TiRe3S4Te4 (R3m)

TiRe3S4Te4 was derived from MoRe3S4Te4 (R3m; itself made from ReSTe by substitution) by replacing Mo by Ti.

Method
r2SCAN: meta-GGA DFT (our DFT code), gave the structure
PBEsol: plane-wave DFT (VASP), relaxed for itself
PET-MAD-S 1.6: machine-learned potential, relaxed for itself

Computing times, on virtual CPUs of a shared Intel Xeon (Granite Rapids) server
Method | k-points | One run
r2SCAN (our DFT code) | 5×5×5 | 3.8 min on 1 CPU
r2SCAN (VASP) | 5×5×5 | not given
PBEsol (VASP) | 5×5×5 | not given
r2SCAN+SOC (our DFT code) | 5×5×5 | 7.5 min on 2 CPUs
PET-MAD-S 1.6 | n/a | under 1 s on 1 CPU
One run is the wall time to compute the 12-atom cell from scratch, at fixed geometry with those k-points, plus any analysis of its bands, orbitals and charges, which differs between methods.

The density of states is a broadened average over interpolated bands, and can be 20% or more from the value at the Fermi level itself. The formation energy's elemental references include the S8 molecule.

Structure
The crystal is trigonal (R3m). Its primitive cell in POSCAR format:
TiRe3S4Te4
1.0
3.5115 -2.0274 -6.3076
-3.5115 -2.0274 -6.3076
0 4.0547 -6.3076
S Ti Te Re
4 1 4 3
Direct
0.6174 0.1305 0.1305
0.1305 0.6174 0.1305
0.1305 0.1305 0.6174
0.1255 0.1255 0.1255
0.9067 0.9067 0.9067
0.6306 0.6306 0.6306
0.621 0.621 0.1119
0.621 0.1119 0.621
0.1119 0.621 0.621
0.2959 0.9045 0.9045
0.9045 0.2959 0.9045
0.9045 0.9045 0.2959

Properties
Property | r2SCAN | PBEsol | PET-MAD-S 1.6
Formation energy (eV/atom) | −0.597 | −0.548 | −0.630
Volume per atom (Å³) | 22.45 | 21.49 | 21.87
Bulk modulus (GPa) | n/a | n/a | 61
Density of states within 0.4 eV of E_F (states/eV per atom) | 0.44 | 0.49 | n/a

It has no band gap in r2SCAN, and the states at the Fermi level are mainly Re d and Te p.

Stability
At 0 K, PET-MAD-S 1.6 finds no imaginary vibration at the zone centre.